Relaxed structures from a DFT study of Br on Se's site in GeSe2 (I-42d)

They can include metastable forms and reference structures, such as a clean host or a free molecule. Learned potentials proposed many of the starting structures, and made any amorphous part.

A periodic cell (BrGe16Se31, charge +1), relaxed in r2SCAN+rVV10:
48
Lattice="-11.5864 0 0 0 -11.5864 0 -5.7932 -5.7932 9.6418" pbc="T T T"
Ge -5.788 -11.581 0.003
Ge -5.786 -5.792 0.005
Se -1.466 -7.237 1.139
Br -10.308 -10.15 1.206
Se -4.346 -10.142 1.213
Se -7.223 -7.243 1.209
Se -10.137 -4.344 1.2
Se -4.342 -4.347 1.204
Se -7.22 -1.455 1.198
Se -1.472 -1.46 1.248
Ge -5.789 -8.695 2.413
Ge -11.577 -2.923 2.428
Ge -5.78 -2.898 2.407
Ge -11.69 -8.504 2.549
Se -10.16 -13.044 3.627
Se -4.328 -13.042 3.607
Se -7.228 -10.151 3.614
Se -10.027 -7.216 3.56
Se -4.334 -7.249 3.61
Se -13.037 -4.352 3.618
Se -7.234 -4.33 3.618
Se -12.986 -10.101 3.675
Ge -8.682 -14.472 4.814
Ge -8.668 -8.727 4.831
Ge -14.478 -2.895 4.817
Ge -2.933 -8.69 4.854
Se -13.028 -13.035 6.011
Se -7.247 -13.042 6.041
Se -4.348 -10.176 6.024
Se -10.138 -10.131 6.038
Se -7.259 -7.21 5.986
Se -4.336 -4.352 6.013
Se -10.149 -4.318 6.013
Se -13.048 -7.279 6.063
Ge -14.468 -11.6 7.23
Ge -8.691 -11.587 7.232
Ge -14.452 -5.756 7.22
Ge -8.728 -5.793 7.191
Se -7.199 -15.959 8.362
Se -13.017 -15.917 8.44
Se -15.956 -13.021 8.415
Se -10.127 -13.027 8.445
Se -13.029 -10.153 8.431
Se -7.254 -10.125 8.425
Se -10.119 -7.229 8.449
Se -15.809 -7.262 8.497
Ge -5.906 -5.974 9.487
Ge -5.786 -11.552 9.609

A periodic cell (BrGe16Se31, charge -1), relaxed in r2SCAN+rVV10:
48
Lattice="-11.5864 0 0 0 -11.5864 0 -5.7932 -5.7932 9.6418" pbc="T T T"
Ge -11.742 -11.642 0.554
Se -1.733 -1.918 1.045
Se -7.211 -7.218 1.131
Se -1.351 -7.208 1.11
Se -4.366 -10.165 1.224
Br -9.745 -9.456 1.166
Se -10.187 -4.386 1.218
Se -4.32 -4.314 1.16
Se -7.223 -1.466 1.211
Ge -5.78 -8.649 2.377
Ge -11.42 -8.418 2.439
Ge -11.767 -3.008 2.386
Ge -5.788 -2.925 2.408
Se -12.855 -10.063 3.386
Se -10.231 -13.105 3.49
Se -4.263 -7.221 3.511
Se -7.272 -4.375 3.558
Se -4.358 -13.12 3.68
Se -7.192 -10.038 3.679
Se -13.016 -4.477 3.782
Se -10.135 -7.051 3.85
Ge -14.369 -8.668 4.69
Ge -8.755 -2.92 4.73
Ge -8.65 -8.6 4.878
Ge -14.508 -3.003 4.873
Se -4.241 -10.122 5.837
Se -7.283 -13.045 5.87
Se -13.035 -13.066 5.978
Se -10.115 -10.121 5.972
Se -10.129 -4.328 6.049
Se -13.078 -7.261 6.06
Se -7.21 -7.202 6.108
Se -4.38 -4.377 6.128
Ge -8.69 -11.626 7.125
Ge -14.427 -11.536 7.121
Ge -8.631 -5.7 7.3
Ge -14.622 -5.918 7.356
Se -15.964 -12.943 8.226
Se -7.248 -10.148 8.271
Se -13.05 -16.009 8.388
Se -10.123 -13.022 8.398
Se -13.011 -10.128 8.392
Se -10.14 -7.201 8.387
Se -7.216 -15.985 8.574
Se -16.011 -7.238 8.633
Ge -5.766 -11.519 9.511
Ge -11.549 -11.56 9.604
Ge -11.594 -5.808 9.633

A periodic cell (BrGe16Se31, atomic moments summing to 0.7 μB), relaxed in r2SCAN+rVV10:
48
Lattice="-11.5864 0 0 0 -11.5864 0 -5.7932 -5.7932 9.6418" pbc="T T T"
Ge -5.796 -11.585 0.017
Ge -11.636 -0.189 0.103
Se -1.404 -7.208 1.133
Se -1.616 -1.724 1.106
Se -4.36 -10.143 1.229
Se -7.218 -7.233 1.156
Se -10.163 -4.381 1.204
Se -4.347 -4.321 1.172
Se -7.229 -1.451 1.221
Br -9.953 -9.689 1.26
Ge -5.777 -8.647 2.4
Ge -11.681 -2.984 2.389
Ge -5.801 -2.918 2.411
Ge -11.532 -8.426 2.507
Se -10.219 -13.07 3.524
Se -12.903 -10.057 3.533
Se -4.272 -7.215 3.55
Se -7.283 -4.354 3.579
Se -4.355 -13.099 3.656
Se -7.201 -10.059 3.662
Se -13.036 -4.428 3.693
Se -10.096 -7.072 3.775
Ge -14.425 -8.667 4.758
Ge -14.491 -2.959 4.85
Ge -8.734 -2.886 4.757
Ge -8.659 -8.627 4.866
Se -7.274 -13.016 5.917
Se -4.282 -10.147 5.898
Se -13.024 -13.053 5.981
Se -10.127 -10.109 5.996
Se -13.023 -7.245 6.025
Se -7.227 -7.202 6.085
Se -4.356 -4.368 6.086
Se -10.134 -4.289 6.063
Ge -14.448 -11.575 7.155
Ge -8.695 -11.595 7.164
Ge -14.516 -5.86 7.258
Ge -8.663 -5.721 7.261
Se -15.962 -12.991 8.296
Se -7.253 -10.141 8.347
Se -10.12 -13.025 8.408
Se -13.034 -10.147 8.405
Se -15.907 -7.346 8.429
Se -10.126 -7.191 8.422
Se -13.075 -15.978 8.454
Se -7.18 -15.974 8.499
Ge -5.774 -11.548 9.547
Ge -11.565 -11.573 9.606

A periodic cell (BrGe16Se31, charge -1), relaxed in r2SCAN+rVV10:
48
Lattice="-11.5864 0 0 0 -11.5864 0 -5.7932 -5.7932 9.6418" pbc="T T T"
Ge -5.778 -5.741 0.007
Ge -0.093 -5.698 0.01
Se -4.247 -10.107 1.21
Br -10.365 -9.965 1.197
Se -7.184 -7.223 1.208
Se -1.537 -7.182 1.176
Se -4.282 -4.326 1.199
Se -7.078 -1.396 1.239
Se -10.313 -4.238 1.252
Se -1.457 -1.183 1.587
Ge -5.754 -8.702 2.393
Ge -5.699 -2.883 2.437
Ge -11.664 -8.519 2.463
Ge -11.753 -2.826 2.539
Se -7.276 -10.16 3.503
Se -7.222 -4.321 3.543
Se -10.111 -13.034 3.595
Se -13.052 -10.024 3.649
Se -10.152 -7.156 3.635
Se -4.386 -7.21 3.634
Se -4.362 -13.063 3.769
Se -13.025 -4.341 3.842
Ge -8.705 -8.709 4.711
Ge -8.648 -2.869 4.77
Ge -14.492 -8.59 4.875
Ge -14.52 -14.503 4.988
Se -7.309 -7.151 5.782
Se -10.131 -10.144 5.95
Se -13.071 -7.143 6.045
Se -10.135 -4.26 5.97
Se -7.224 -13.064 6.051
Se -13.096 -12.958 6.112
Se -4.351 -10.035 6.08
Se -4.366 -4.314 6.254
Ge -8.709 -5.729 7.12
Ge -8.729 -11.63 7.181
Ge -14.512 -11.478 7.306
Ge -14.469 -5.766 7.419
Se -10.125 -7.232 8.323
Se -12.887 -15.861 8.44
Se -10.208 -13.021 8.407
Se -7.324 -10.116 8.355
Se -7.097 -16.325 8.454
Se -15.96 -12.915 8.507
Se -13.047 -10.054 8.518
Ge -6.458 -7.152 8.873
Se -15.534 -7.139 8.923
Ge -11.464 -17.346 9.608

A periodic cell (BrGe16Se31, atomic moments summing to 0.6 μB), relaxed in r2SCAN+rVV10:
48
Lattice="-11.5864 0 0 0 -11.5864 0 -5.7932 -5.7932 9.6418" pbc="T T T"
Ge -5.732 -11.535 0.001
Ge -0.046 -5.768 0.008
Ge -5.785 -5.742 0.025
Se -4.298 -10.093 1.224
Se -7.201 -7.218 1.218
Se -1.493 -7.236 1.181
Se -4.315 -4.318 1.225
Br -10.3 -9.994 1.252
Se -10.235 -4.331 1.254
Se -7.124 -1.388 1.27
Se -1.524 -1.406 1.376
Ge -5.766 -8.665 2.425
Ge -11.623 -8.545 2.494
Ge -11.69 -2.903 2.473
Ge -5.734 -2.88 2.458
Se -10.167 -13.005 3.557
Se -7.245 -10.125 3.582
Se -10.131 -7.139 3.65
Se -7.248 -4.296 3.602
Se -4.338 -13.05 3.735
Se -13.016 -10.062 3.664
Se -4.357 -7.204 3.651
Se -13.032 -4.364 3.767
Ge -8.698 -14.405 4.772
Ge -8.698 -8.679 4.751
Ge -14.496 -14.505 4.932
Ge -14.49 -8.634 4.864
Se -7.324 -7.133 5.912
Se -7.257 -13.029 6.049
Se -10.127 -10.11 5.987
Se -13.05 -7.194 6.048
Se -10.189 -4.218 5.967
Se -13.074 -12.995 6.096
Se -4.347 -10.07 6.072
Se -4.355 -4.352 6.161
Ge -8.775 -5.661 7.141
Ge -8.715 -11.571 7.206
Ge -14.502 -11.522 7.287
Ge -14.463 -5.781 7.339
Se -7.141 -16.169 8.438
Se -10.153 -12.984 8.442
Se -7.264 -10.132 8.407
Se -10.154 -7.178 8.352
Se -13.002 -15.877 8.49
Se -15.937 -12.981 8.484
Se -13.037 -10.089 8.482
Ge -6.346 -6.855 8.838
Se -15.574 -7.204 8.858

A periodic cell (BrGe32Se63, charge +1), relaxed in r2SCAN+rVV10:
96
Lattice="0 -11.5864 -9.6418 -11.5864 0 -9.6418 11.5864 0 -9.6418" pbc="T T T"
Se -1.414 -10.098 -25.268
Ge 2.919 -8.711 -24.083
Se -4.351 -10.155 -22.903
Se 1.454 -10.127 -22.884
Se -1.465 -7.25 -22.882
Ge 2.895 -5.795 -21.693
Se -1.455 -10.15 -20.488
Se -7.268 -10.147 -20.457
Se 4.35 -10.144 -20.492
Se -4.344 -7.233 -20.487
Se 1.45 -7.24 -20.495
Se -1.438 -4.359 -20.5
Ge 5.794 -11.584 -19.284
Ge 0.001 -5.802 -19.291
Ge 5.792 -5.796 -19.278
Br -10.285 -10.136 -18.082
Se -4.353 -10.137 -18.079
Se 1.437 -10.138 -18.081
Se 7.236 -10.135 -18.083
Se -7.228 -7.241 -18.085
Se -1.439 -7.234 -18.073
Se 4.352 -7.241 -18.073
Se -4.357 -4.34 -18.085
Se 1.442 -4.338 -18.099
Se -1.471 -1.437 -18.013
Ge -5.794 -8.692 -16.877
Ge -0.001 -8.691 -16.874
Ge 5.792 -8.693 -16.877
Ge 0.005 -2.932 -16.861
Ge 5.795 -2.905 -16.865
Ge 11.478 -8.505 -16.739
Se -7.266 -10.135 -15.698
Se -1.456 -10.125 -15.668
Se 4.35 -10.134 -15.671
Se 1.444 -7.256 -15.659
Se 7.244 -7.254 -15.673
Se -10.058 -7.214 -15.699
Se -4.363 -7.249 -15.658
Se -7.24 -4.332 -15.671
Se -1.466 -4.346 -15.67
Se 4.342 -4.341 -15.666
Se -4.342 -1.461 -15.675
Se 1.423 -1.473 -15.652
Ge -2.899 -8.682 -14.463
Ge 2.905 -8.691 -14.468
Ge -8.69 -2.898 -14.462
Ge -2.903 -2.896 -14.458
Ge 2.906 -2.897 -14.459
Ge 8.685 -2.909 -14.472
Ge 8.661 -8.679 -14.43
Se 1.458 -10.148 -13.272
Se -7.242 -7.221 -13.28
Se -10.13 -4.343 -13.254
Se -4.348 -4.341 -13.257
Se 1.462 -4.341 -13.257
Se 7.248 -4.345 -13.257
Se -1.459 -1.434 -13.275
Se 4.338 -1.434 -13.273
Se -4.351 -10.113 -13.246
Se 4.337 -7.255 -13.245
Se -1.456 -7.246 -13.248
Se -7.238 -1.469 -13.244
Ge 2.92 -11.572 -12.077
Ge -2.902 -5.789 -12.061
Ge 2.904 -5.79 -12.057
Ge 8.681 -5.789 -12.046
Ge -2.901 -0.005 -12.048
Ge 2.903 -0.001 -12.049
Se -1.419 -10.176 -10.894
Se 1.42 -7.215 -10.868
Se -4.36 -1.442 -10.855
Se 1.443 -1.436 -10.859
Se -4.341 -7.227 -10.846
Se -7.24 -4.36 -10.848
Se 4.343 -4.352 -10.85
Se -1.468 -4.338 -10.848
Se -10.056 -1.478 -10.816
Se 7.246 -1.44 -10.844
Ge 11.477 -0.184 -9.783
Ge 0.004 -5.753 -9.66
Ge 5.794 -5.79 -9.648
Ge -5.792 0 -9.633
Ge 0 -0.001 -9.643
Se -1.47 -7.246 -8.505
Se -4.357 -4.347 -8.436
Se 1.442 -4.348 -8.423
Se -1.44 -1.453 -8.439
Se -7.225 -1.448 -8.423
Se 4.352 -1.443 -8.442
Ge 0 -2.889 -7.226
Ge 5.79 -2.893 -7.24
Se -1.434 -4.338 -6.019
Se -4.341 -1.462 -6.031
Se 1.451 -1.455 -6.02
Se -1.467 -1.44 -3.642
Ge -2.927 -0.013 -2.446

A periodic cell (BrGe32Se63, charge -1), relaxed in r2SCAN+rVV10:
96
Lattice="0 -11.5864 -9.6418 -11.5864 0 -9.6418 11.5864 0 -9.6418" pbc="T T T"
Se -1.389 -10.096 -25.316
Ge -2.861 -8.69 -24.108
Se -4.306 -10.121 -22.891
Se 1.497 -10.127 -22.885
Se -1.457 -7.229 -22.897
Ge -2.879 -11.581 -21.679
Ge -2.937 -5.838 -21.691
Ge -8.672 -11.582 -21.604
Se 4.387 -10.169 -20.484
Se -7.117 -10.096 -20.54
Se -1.428 -10.139 -20.482
Se -4.393 -7.268 -20.481
Se 1.425 -7.192 -20.502
Se -1.49 -4.365 -20.515
Ge -5.774 -11.554 -19.261
Ge 0.031 -11.57 -19.282
Ge -5.774 -5.784 -19.256
Ge -0.015 -5.761 -19.278
Ge 5.794 -5.806 -19.272
Se 7.286 -10.161 -18.094
Se 1.456 -10.111 -18.076
Br -10.241 -10.011 -18.077
Se 4.373 -7.27 -18.068
Se -1.435 -7.224 -18.072
Se -4.324 -4.31 -18.094
Se 1.362 -4.289 -18.055
Se -4.332 -10.137 -18.015
Se -7.227 -7.212 -18.047
Se -1.366 -1.218 -17.716
Ge -5.785 -8.667 -16.86
Ge 0.011 -8.664 -16.869
Ge 5.82 -8.73 -16.886
Ge -5.776 -2.906 -16.853
Ge -11.544 -8.582 -16.807
Ge -0.107 -2.9 -16.786
Se 4.367 -10.15 -15.662
Se -7.261 -10.087 -15.668
Se -1.444 -10.1 -15.674
Se 7.257 -7.275 -15.682
Se -4.322 -7.213 -15.69
Se 4.365 -4.351 -15.669
Se -7.253 -4.323 -15.656
Se 1.478 -7.262 -15.647
Se -10.137 -7.155 -15.557
Se -4.361 -1.498 -15.585
Se 1.46 -1.51 -15.639
Se -1.416 -4.414 -15.503
Ge -2.904 -8.665 -14.469
Ge 2.927 -2.905 -14.453
Ge 2.903 -8.732 -14.437
Ge -8.673 -8.645 -14.434
Ge -2.894 -2.94 -14.407
Ge -8.65 -2.846 -14.427
Se -4.415 -10.095 -13.353
Se 4.353 -7.26 -13.264
Se 7.251 -4.374 -13.294
Se 4.381 -1.46 -13.256
Se -7.219 -1.349 -13.303
Se 1.46 -10.122 -13.168
Se -1.454 -7.307 -13.182
Se -7.244 -7.198 -13.215
Se -4.343 -4.353 -13.174
Se -10.115 -4.271 -13.227
Se 1.497 -4.345 -13.223
Se -1.455 -1.457 -13.234
Ge -2.946 -11.504 -12.163
Ge 2.942 -0.007 -12.064
Ge -2.885 -5.816 -12.02
Ge 2.931 -5.807 -12.045
Ge -8.699 -5.743 -12.03
Se 7.248 -1.449 -10.964
Se 1.468 -1.423 -10.856
Se -1.311 -10.524 -10.845
Se -4.328 -7.247 -10.808
Se 1.473 -7.237 -10.845
Se -1.441 -4.354 -10.839
Se 4.373 -4.361 -10.842
Se -7.256 -4.34 -10.783
Se -4.304 -1.417 -10.793
Se -9.773 -1.364 -10.467
Ge 10.89 -1.37 -10.488
Ge 0.032 -5.781 -9.655
Ge 5.862 -0.034 -9.671
Se -1.402 -7.25 -8.471
Se 1.473 -4.332 -8.463
Se -4.339 -4.371 -8.44
Se 4.406 -1.452 -8.448
Se -7.205 -1.435 -8.415
Se -1.406 -1.442 -8.443
Ge -5.78 -2.915 -7.244
Ge 0.032 -2.895 -7.241
Se -1.41 -4.376 -6.083
Se -4.312 -1.505 -6.064
Se 1.468 -1.452 -6.033
Ge -2.878 -2.961 -4.879
Se -1.522 -1.329 -3.865

A periodic cell (BrGe32Se63, atomic moments summing to 0.7 μB), relaxed in r2SCAN+rVV10:
96
Lattice="0 -11.5864 -9.6418 -11.5864 0 -9.6418 11.5864 0 -9.6418" pbc="T T T"
Se -1.316 -10.077 -25.369
Ge -2.86 -8.718 -24.142
Se -4.31 -10.162 -22.957
Se 1.478 -10.1 -22.887
Se -1.456 -7.27 -22.908
Ge 2.898 -11.578 -21.7
Ge 2.914 -5.766 -21.649
Se -7.29 -10.156 -20.485
Se 4.341 -10.154 -20.477
Se -1.453 -10.144 -20.499
Se -4.366 -7.239 -20.514
Se 1.454 -7.238 -20.501
Se -1.454 -4.394 -20.531
Ge -5.803 -11.558 -19.285
Ge 0.002 -11.581 -19.297
Ge -0.021 -5.828 -19.296
Ge 5.803 -5.788 -19.252
Ge -0.054 -0.2 -19.211
Se -1.602 -1.716 -18.172
Se 7.236 -10.152 -18.086
Se -4.362 -10.112 -18.084
Se 1.434 -10.136 -18.086
Se -1.457 -7.274 -18.091
Se -7.239 -7.225 -18.097
Se 4.359 -7.239 -18.056
Se 1.399 -4.401 -18.055
Se -4.347 -4.34 -18.105
Br -9.964 -9.69 -17.995
Ge -5.789 -8.652 -16.875
Ge -0.011 -8.702 -16.869
Ge 5.792 -8.711 -16.877
Ge -0.095 -2.984 -16.88
Ge -5.796 -2.916 -16.884
Se -1.464 -10.131 -15.66
Se 4.346 -10.14 -15.661
Se 1.444 -7.27 -15.665
Se 7.277 -7.283 -15.701
Se -4.33 -7.223 -15.675
Se -7.255 -4.343 -15.68
Se 4.308 -4.295 -15.696
Se 1.347 -1.458 -15.75
Se -7.206 -10.069 -15.612
Se -1.468 -4.409 -15.576
Se -4.371 -1.492 -15.64
Se -10.096 -7.076 -15.453
Ge -2.914 -8.687 -14.457
Ge 2.886 -8.71 -14.454
Ge -8.667 -2.883 -14.458
Ge 2.85 -2.84 -14.525
Ge -8.64 -8.633 -14.391
Ge -2.92 -2.928 -14.438
Se -4.357 -10.145 -13.278
Se 4.334 -7.233 -13.287
Se 7.248 -4.356 -13.292
Se 1.45 -4.306 -13.299
Se -7.238 -1.413 -13.282
Se -1.469 -1.45 -13.28
Se 4.311 -1.421 -13.314
Se 1.443 -10.136 -13.229
Se -1.469 -7.27 -13.221
Se -7.199 -7.206 -13.177
Se -10.101 -4.306 -13.216
Se -4.36 -4.348 -13.201
Ge -2.904 -11.576 -12.058
Ge 8.672 -5.819 -12.087
Ge 2.912 -5.747 -12.111
Ge -2.891 -0.004 -12.06
Ge -2.897 -5.798 -12.031
Ge -8.725 -0.041 -12.04
Se 1.429 -7.165 -10.93
Se -1.46 -4.317 -10.863
Se 4.358 -4.333 -10.879
Se -10.121 -1.548 -10.889
Se 1.439 -1.433 -10.874
Se 7.211 -1.446 -10.895
Se -1.432 -10.236 -10.809
Se -4.32 -7.231 -10.793
Se -7.243 -4.334 -10.781
Se -4.358 -1.417 -10.848
Ge 5.791 -5.783 -9.662
Ge 0.031 -5.72 -9.678
Ge 5.798 -0.015 -9.649
Se -1.381 -7.195 -8.456
Se -4.35 -4.331 -8.414
Se 1.463 -4.303 -8.446
Se 4.355 -1.457 -8.442
Se -7.232 -1.42 -8.432
Se -1.432 -1.44 -8.443
Ge -5.797 -2.876 -7.235
Ge 0.009 -2.877 -7.228
Ge 0.064 -8.436 -7.088
Se -1.443 -4.325 -6.04
Se -4.346 -1.446 -6.028
Se 1.456 -1.449 -6.014
Ge -2.896 -2.89 -4.832
Se -1.47 -1.452 -3.618

A periodic cell (BrGe16Se31, charge +1), relaxed in r2SCAN+rVV10:
48
Lattice="-11.5864 0 0 0 -11.5864 0 -5.7932 -5.7932 9.6418" pbc="T T T"
Ge -5.807 -5.808 0.036
Ge -5.83 -11.478 0.071
Se -1.605 -1.584 1.072
Se -10.147 -4.346 1.176
Se -4.373 -4.303 1.175
Se -4.345 -10.11 1.304
Br -10.281 -10.046 1.272
Se -7.243 -7.235 1.266
Se -1.392 -7.239 1.285
Se -7.241 -1.373 1.264
Ge -11.642 -2.93 2.332
Ge -5.794 -2.876 2.413
Ge -5.772 -8.63 2.489
Ge -11.531 -8.567 2.58
Se -10.229 -12.982 3.47
Se -4.315 -13.042 3.617
Se -13.039 -4.36 3.612
Se -7.295 -4.288 3.594
Se -12.954 -10.072 3.716
Se -4.302 -7.199 3.666
Se -7.16 -10.088 3.758
Se -10.019 -7.173 3.762
Ge -8.772 -14.393 4.717
Ge -14.467 -2.904 4.822
Ge -14.466 -8.654 4.887
Ge -8.634 -8.701 4.959
Se -10.264 -4.214 5.92
Se -7.306 -13.057 6.001
Se -13.043 -13.033 6.027
Se -4.335 -10.132 6.032
Se -4.345 -4.34 6.033
Se -10.126 -10.11 6.118
Se -13.015 -7.207 6.085
Se -7.289 -7.076 6.239
Ge -14.489 -11.592 7.235
Ge -14.443 -5.718 7.244
Ge -8.864 -5.545 7.228
Ge -8.723 -11.639 7.262
Se -7.16 -15.966 8.428
Se -15.939 -13.058 8.412
Se -13.034 -10.172 8.448
Se -10.187 -7.082 8.439
Se -13.055 -15.84 8.485
Se -10.146 -13.062 8.498
Se -7.263 -10.22 8.457
Se -15.651 -7.221 8.7
Ge -6.26 -6.512 8.863
Ge -17.357 -11.625 9.639

A periodic cell (BrGe16Se31, charge -1), relaxed in r2SCAN+rVV10:
48
Lattice="-11.5864 0 0 0 -11.5864 0 -5.7932 -5.7932 9.6418" pbc="T T T"
Ge -5.812 -0.05 0.028
Ge -11.785 -11.641 0.607
Se -1.743 -1.976 1.017
Se -1.339 -7.271 1.132
Se -4.324 -4.333 1.145
Br -9.727 -9.511 1.192
Se -7.214 -7.261 1.165
Se -10.184 -4.447 1.242
Se -7.244 -1.502 1.236
Se -4.387 -10.198 1.262
Ge -5.788 -8.684 2.427
Ge -11.776 -3.06 2.376
Ge -5.795 -2.965 2.413
Ge -11.41 -8.472 2.468
Se -12.849 -10.123 3.4
Se -10.256 -13.142 3.483
Se -4.249 -7.256 3.531
Se -7.292 -4.419 3.543
Se -4.362 -13.172 3.696
Se -7.207 -10.071 3.726
Se -13.025 -4.522 3.784
Se -10.134 -7.104 3.888
Ge -14.356 -8.712 4.706
Ge -8.776 -2.963 4.716
Ge -8.646 -8.635 4.948
Ge -14.511 -3.051 4.894
Se -7.312 -13.078 5.852
Se -4.224 -10.169 5.86
Se -13.024 -13.116 5.979
Se -10.135 -10.145 6.026
Se -13.103 -7.281 6.093
Se -10.126 -4.385 6.054
Se -7.192 -7.245 6.182
Se -4.398 -4.391 6.171
Ge -8.71 -11.682 7.148
Ge -14.422 -11.605 7.139
Ge -8.623 -5.724 7.337
Ge -14.639 -5.934 7.397
Se -15.993 -12.996 8.221
Se -7.278 -10.211 8.314
Se -13.051 -16.042 8.416
Se -10.112 -13.103 8.432
Se -13.025 -10.187 8.42
Se -10.139 -7.22 8.418
Se -7.265 -15.968 8.639
Se -16.045 -7.224 8.698
Ge -5.768 -11.571 9.532
Ge -11.544 -11.62 9.618

A periodic cell (BrGe16Se31, charge -1), relaxed in r2SCAN+rVV10:
48
Lattice="-11.5864 0 0 0 -11.5864 0 -5.7932 -5.7932 9.6418" pbc="T T T"
Ge -5.814 -11.541 0.005
Ge -5.729 -5.76 0.053
Ge -0.08 -5.732 0.089
Br -10.403 -10.269 1.171
Se -4.322 -10.165 1.217
Se -7.179 -7.291 1.154
Se -7.213 -1.447 1.235
Se -1.513 -7.174 1.256
Se -4.317 -4.355 1.329
Se -10.242 -4.261 1.274
Se -1.623 -1.421 1.333
Ge -5.784 -8.751 2.426
Ge -5.793 -2.88 2.47
Ge -11.702 -2.832 2.483
Se -9.719 -7.428 3.08
Ge -12.037 -7.943 3.304
Se -13.081 -10.146 3.446
Se -10.187 -13.006 3.65
Se -7.279 -4.324 3.624
Se -4.371 -13.054 3.739
Se -7.169 -10.215 3.669
Se -4.386 -7.354 3.706
Se -13.067 -4.294 3.734
Ge -8.743 -14.475 4.82
Ge -2.897 -8.851 4.822
Ge -8.635 -8.697 4.751
Ge -14.564 -14.519 4.989
Se -12.922 -7.15 5.525
Se -7.29 -13.029 6.023
Se -10.15 -10.063 5.97
Se -7.262 -7.222 6.011
Se -10.192 -4.363 5.985
Se -13.087 -13.023 6.112
Se -4.324 -10.103 6.215
Se -4.353 -4.379 6.213
Ge -8.695 -11.505 7.193
Ge -8.759 -5.817 7.191
Ge -14.434 -5.989 7.297
Ge -14.497 -11.615 7.369
Se -10.123 -12.954 8.396
Se -7.24 -10.086 8.405
Se -16.16 -7.344 8.406
Se -10.249 -7.233 8.377
Se -7.364 -15.989 8.474
Se -13.047 -10.14 8.541
Se -13.154 -15.939 8.581
Se -15.991 -13.005 8.573
Ge -5.961 -5.947 9.602

A periodic cell (BrGe16Se31, charge -1), relaxed in r2SCAN+rVV10:
48
Lattice="-11.5864 0 0 0 -11.5864 0 -5.7932 -5.7932 9.6418" pbc="T T T"
Ge -0.153 -5.825 0.118
Se -7.212 -7.233 1.04
Se -4.439 -10.109 1.07
Se -10.223 -4.293 1.142
Se -4.4 -4.304 1.221
Se -7.28 -1.429 1.197
Se -1.411 -1.43 1.155
Br -10.284 -10.164 1.339
Se -1.495 -7.261 1.381
Ge -5.844 -8.666 2.328
Ge -11.604 -2.877 2.427
Ge -5.833 -2.849 2.483
Ge -11.767 -8.362 3.161
Se -4.287 -12.882 3.509
Se -13.573 -10.446 3.51
Se -9.716 -6.829 3.477
Se -7.373 -4.378 3.543
Se -7.309 -10.022 3.581
Se -10.193 -13.03 3.665
Se -4.461 -7.302 3.655
Se -13.073 -4.255 3.659
Ge -2.95 -14.352 4.804
Ge -3.122 -8.934 4.784
Ge -8.631 -8.43 4.779
Ge -8.711 -2.904 4.819
Se -13.146 -7.38 5.822
Se -7.256 -12.98 5.937
Se -10.106 -9.988 5.891
Se -4.393 -4.321 5.898
Se -13.139 -13.031 6.173
Se -7.166 -7.207 6.207
Se -10.12 -4.257 6.162
Se -4.545 -10.105 6.272
Ge -14.495 -5.795 7.042
Ge -8.714 -11.494 7.117
Ge -14.612 -11.574 7.326
Ge -8.666 -5.747 7.288
Se -13.09 -15.95 8.293
Se -10.179 -12.938 8.284
Se -13.112 -10.103 8.444
Se -15.845 -7.21 8.396
Se -10.158 -7.198 8.432
Se -7.219 -15.878 8.512
Se -7.314 -10.148 8.473
Se -16.025 -13.021 8.568
Ge -11.572 -11.51 9.574
Ge -11.686 -5.789 9.58
Ge -5.765 -5.814 9.576
